Crystal record: Co3GaAl2In (C2/m)

This crystal was derived from Co3GaAl3 (R-3m) by replacing 33.3% of the Al by In in an ordered pattern.

We optimised the atoms and lattice with plane-wave r2SCAN in VASP, keeping the symmetry. We then ran OFR2 (VASP) on the result. For comparison we relaxed it with PBEsol (GPAW) and the machine-learned potential SevenNet-l3i5.

Computing times, on virtual CPUs of a shared Intel Xeon server
Method | k-points | One run
r2SCAN (VASP) | 10×10×10 | not given
r2SCAN (GPAW) | 10×10×10 | 23 min on 8 CPUs
PBEsol (GPAW) | 10×10×10 | 5.5 min on 8 CPUs
OFR2 (VASP) | 10×10×10 | not given
SevenNet-l3i5 | n/a | under 1 s on 1 CPU
PBEsol+DMFT (w2dynamics) | 8×8×8 | not given
One run is the wall time to compute the 7-atom cell from scratch, at fixed geometry with those k-points, plus any analysis of its bands, orbitals and charges, which differs between methods. DMFT's k-points and times are for primitive cells, which can have fewer atoms, and one run covers its bands and all the iterations of its loop.

r2SCAN tends to overstate a metal's moments. OFR2 is an orbital-free form of r2SCAN, made for metals, which takes the density's Laplacian in place of the kinetic energy density. The density of states is a broadened average over interpolated bands, and can be 20% or more from the value at the Fermi level itself. The spins were started parallel, and another order may lie lower.

The crystal is monoclinic, C2/m (No. 12), with a = 5.794 Å, b = 8.278 Å, c = 4.884 Å, β = 124.2°. Its sites are In 2b (0, 1/2, 0); Al 4f (1/4, 1/4, 1/2); Co 2c (0, 0, 1/2), 4e (1/4, 1/4, 0); Ga 2a (0, 0, 0).

At 0 K, SevenNet-l3i5 finds no imaginary vibration in a supercell of 56 atoms.

Property | r2SCAN | PBEsol | SevenNet-l3i5 | OFR2
Formation energy (eV/atom) | −0.177 | −0.252 | −0.336 | n/a
Spin moment per atom (μB) | 0.17 | 0.12 | n/a | 0.15
Volume per atom (Å³) | 13.84 | 13.78 | 14.22 | n/a
Bulk modulus (GPa) | n/a | n/a | 147 | n/a
Density of states within 0.4 eV of E_F (states/eV per atom) | 0.42 | 0.58 | n/a | 0.49

It has no band gap in r2SCAN, and the states at the Fermi level are mainly Co d. Dynamical mean-field theory (PBEsol+DMFT in w2dynamics; U = 7.3 eV and J = 0.88 eV on Co d) describes the paramagnet at 600 K. Such results depend on U and J. The paramagnet is a Fermi liquid. It has a mass enhancement of 1.6 and no large unscreened d moment.